Relaxed structures: In3Ga2As5

Films of In3Ga2As5 with (010) faces were cut to different thicknesses. Each has the bulk's composition, and bare surfaces. Indices refer to the conventional cell of the ordered crystal (Cm). On the cubic axes of the simpler crystal in which Ga and In aren't told apart, (010) is of the type {110}. The in-plane lattice was held at the bulk's, and all atoms relaxed.

In3Ga2As5 (Cm), relaxed in PBE (VASP):
{"group": "Cm", "cell": {"a": 14.106, "b": 4.249, "c": 10.411, "beta": 119.47}, "sites": [["As", "2a", 0.1117, 0.5, 0.4209], ["As", "2a", 0.2066, 0, 0.8021], ["As", "2a", 0.2976, 0.5, 0.1819], ["As", "2a", 0.3912, 0, 0.5938], ["As", "2a", 0.4914, 0.5, 0], ["Ga", "2a", 0.2033, 0, 0.5591], ["Ga", "2a", 0.298, 0.5, 0.9426], ["In", "2a", 0.0995, 0.5, 0.156], ["In", "2a", 0.4008, 0, 0.344], ["In", "2a", 0.4999, 0.5, 0.7495]]}

The (010) surface of In3Ga2As5 (Cm), 4.2 Å film, relaxed in PBE (VASP):
20
Lattice="12.7616 0.0032 0 -2.8336 10.018 0 0 0 15.1235" pbc="T T F"
As 10.704 2.989 6.183
As 5.227 5.024 6.184
As -0.358 7.034 6.214
As 6.611 8.788 6.224
As 3.685 0.852 6.373
In 11.113 0.587 7.235
In -0.207 4.575 7.227
Ga 6.899 6.531 7.2
In 5.47 2.617 7.282
Ga 1.203 8.603 7.313
Ga 9.001 3.596 7.81
In 10.434 7.628 7.842
Ga 1.935 1.521 7.923
In 3.315 5.594 7.888
In 4.758 9.586 7.897
As 8.649 5.862 8.75
As 0.263 0.014 8.94
As 7.44 2.027 8.91
As 1.647 3.777 8.9
As 2.907 7.997 8.941

The (010) surface of In3Ga2As5 (Cm), 6.4 Å film, relaxed in PBE (VASP):
30
Lattice="12.7616 0.0032 0 -2.8336 10.018 0 0 0 17.2469" pbc="T T F"
As 5.054 5.119 6.208
As -0.633 7.12 6.203
As 6.389 8.826 6.212
As 3.44 0.938 6.35
As 10.44 3.102 6.313
In 11.098 0.581 6.834
In -0.188 4.589 6.848
In 5.484 2.579 6.853
Ga 6.927 6.539 6.942
Ga 1.162 8.624 6.947
As 0.253 0.026 8.623
Ga 2.404 1.37 8.623
As 7.402 1.968 8.623
Ga 9.457 3.449 8.623
As 1.673 3.805 8.623
In 3.822 5.441 8.623
As 8.662 5.889 8.623
In -1.864 7.457 8.623
As 2.897 7.994 8.623
In 5.232 9.366 8.623
Ga 6.927 6.539 10.305
Ga 1.162 8.624 10.3
In 11.098 0.581 10.413
In 5.484 2.579 10.394
In -0.188 4.589 10.399
As 3.44 0.938 10.897
As 10.44 3.102 10.934
As 5.054 5.119 11.039
As -0.633 7.12 11.044
As 6.389 8.826 11.035

The (010) surface of In3Ga2As5 (Cm), 8.5 Å film, relaxed in PBE (VASP):
40
Lattice="12.7616 0.0032 0 -2.8336 10.018 0 0 0 19.3704" pbc="T T F"
As 5.06 5.12 6.159
As -0.604 7.115 6.169
As 6.418 8.826 6.189
As 10.419 3.103 6.298
As 3.445 0.933 6.35
In 11.048 0.61 6.967
In 5.422 2.613 6.974
In -0.256 4.601 6.96
Ga 6.867 6.551 7.033
Ga 1.115 8.639 7.062
In 3.689 5.498 8.441
Ga 2.304 1.404 8.523
Ga 9.317 3.502 8.506
In -1.979 7.475 8.454
In 5.124 9.412 8.468
As 0.205 0.041 8.693
As 7.324 1.992 8.693
As 1.609 3.816 8.663
As 8.579 5.917 8.703
As 2.829 8.033 8.724
As 10.626 3.026 10.646
As 3.615 0.907 10.668
As 5.169 5.051 10.677
As -0.474 7 10.677
As 6.573 8.826 10.708
Ga 7.268 6.414 10.847
In 11.487 0.491 10.93
In 5.819 2.468 10.916
In 0.16 4.401 10.903
Ga 1.519 8.509 10.864
Ga 1.903 1.54 12.337
Ga 8.913 3.632 12.308
In 3.25 5.618 12.403
In 10.386 7.624 12.397
In 4.708 9.612 12.41
As 8.409 5.943 13.02
As 2.622 8.111 13.073
As 0.096 0.109 13.212
As 7.193 2.107 13.201
As 1.454 3.815 13.181
